Relaxed structures: HfTi3O8

Biaxial strain was applied to HfTi3O8 in the (001) plane. Positive strain is tensile. Indices refer to the conventional cell of the ordered crystal (C2/m). On the tetragonal axes of the simpler crystal in which Ti and Hf aren't told apart, (001) is of the type {100}. The atoms and the rest of the lattice relaxed, so that the only stress is the imposed one.

HfTi3O8 (C2/m), +1.2% biaxial strain in the (001) plane, relaxed in PBE (GPAW):
{"group": "C2/m", "cell": {"a": 9.499, "b": 6.165, "c": 4.644, "beta": 90.47}, "sites": [["Hf", "2c", 0, 0, 0.5], ["O", "4i", 0.1551, 0, 0.1827], ["O", "4i", 0.1579, 0.5, 0.2034], ["O", "8j", 0.0979, 0.2634, 0.7027], ["Ti", "2d", 0, 0.5, 0.5], ["Ti", "4e", 0.25, 0.25, 0]]}

HfTi3O8 (C2/m), +2.4% biaxial strain in the (001) plane, relaxed in PBE (GPAW):
{"group": "C2/m", "cell": {"a": 9.612, "b": 6.238, "c": 4.578, "beta": 90.53}, "sites": [["Hf", "2c", 0, 0, 0.5], ["O", "4i", 0.1569, 0, 0.1854], ["O", "4i", 0.1592, 0.5, 0.2062], ["O", "8j", 0.0964, 0.263, 0.7051], ["Ti", "2d", 0, 0.5, 0.5], ["Ti", "4e", 0.25, 0.25, 0]]}

HfTi3O8 (C2/m), +3.6% biaxial strain in the (001) plane, relaxed in PBE (GPAW):
{"group": "C2/m", "cell": {"a": 9.724, "b": 6.311, "c": 4.514, "beta": 90.57}, "sites": [["Hf", "2c", 0, 0, 0.5], ["O", "4i", 0.1583, 0, 0.1873], ["O", "4i", 0.1599, 0.5, 0.2082], ["O", "8j", 0.0954, 0.2626, 0.7066], ["Ti", "2d", 0, 0.5, 0.5], ["Ti", "4e", 0.25, 0.25, 0]]}

HfTi3O8 (C2/m), +3.6% biaxial strain in the (001) plane, other dimensions held, relaxed in PBE (GPAW):
{"group": "C2/m", "cell": {"a": 9.724, "b": 6.311, "c": 4.712, "beta": 90.43}, "sites": [["Hf", "2c", 0, 0, 0.5], ["O", "4i", 0.1557, 0, 0.1821], ["O", "4i", 0.159, 0.5, 0.199], ["O", "8j", 0.0969, 0.263, 0.6995], ["Ti", "2d", 0, 0.5, 0.5], ["Ti", "4e", 0.25, 0.25, 0]]}
